Relaxed structures: Ga3NAs2

In Ga3NAs2, one As atom in 8 (site 1 of 2) was replaced by Si, Ge or Se. All runs used one cell of 24 atoms, in which the atoms and the lattice relaxed.

Si substituting for As (site 1 of 2) in Ga3NAs2 (P3m1), 1 in 8, relaxed in LDA (VASP):
{"group": "P3m1", "cell": {"a": 7.377, "c": 9.237}, "sites": [["As", "1b", "1/3", "2/3", 0.409], ["As", "3d", 0.3345, 0.1672, 0.4037], ["As", "3d", 0.502, 0.004, 0.7684], ["Ga", "1a", 0, 0, 0.0261], ["Ga", "1b", "1/3", "2/3", 0.6682], ["Ga", "1c", "2/3", "1/3", 0.2924], ["Ga", "3d", 0.0045, 0.5022, 0.0319], ["Ga", "3d", 0.1677, 0.3355, 0.2957], ["Ga", "3d", 0.3248, 0.1624, 0.6624], ["N", "1c", "2/3", "1/3", 0.085], ["N", "3d", 0.1701, 0.3402, 0.0876], ["Si", "1a", 0, 0, 0.7705]]}

Ge substituting for As (site 1 of 2) in Ga3NAs2 (P3m1), 1 in 8, relaxed in LDA (VASP):
{"group": "P3m1", "cell": {"a": 7.385, "c": 9.253}, "sites": [["As", "1b", "1/3", "2/3", 0.4092], ["As", "3d", 0.3347, 0.1674, 0.4026], ["As", "3d", 0.5016, 0.0032, 0.7688], ["Ga", "1a", 0, 0, 0.0292], ["Ga", "1b", "1/3", "2/3", 0.6678], ["Ga", "1c", "2/3", "1/3", "7/24"], ["Ga", "3d", 0.0044, 0.5022, 0.0324], ["Ga", "3d", 0.1681, 0.3362, 0.2962], ["Ga", "3d", 0.3289, 0.1645, 0.6606], ["Ge", "1a", 0, 0, 0.7717], ["N", "1c", "2/3", "1/3", 0.0845], ["N", "3d", 0.1703, 0.3405, 0.0882]]}

Se substituting for As (site 1 of 2) in Ga3NAs2 (P3m1), 1 in 8, relaxed in LDA (VASP):
{"group": "P3m1", "cell": {"a": 7.447, "c": 9.194}, "sites": [["As", "1b", "1/3", "2/3", 0.3986], ["As", "3d", 0.0046, 0.5023, 0.77], ["As", "3d", 0.3317, 0.1658, 0.4012], ["Ga", "1a", 0, 0, 0.0453], ["Ga", "1b", "1/3", "2/3", 0.6591], ["Ga", "1c", "2/3", "1/3", 0.2979], ["Ga", "3d", 0.1667, 0.3335, 0.2949], ["Ga", "3d", 0.3454, 0.1727, 0.6609], ["Ga", "3d", 0.5018, 0.0036, 0.0367], ["N", "1c", "2/3", "1/3", 0.0875], ["N", "3d", 0.1642, 0.3283, 0.0847], ["Se", "1a", 0, 0, 0.7661]]}
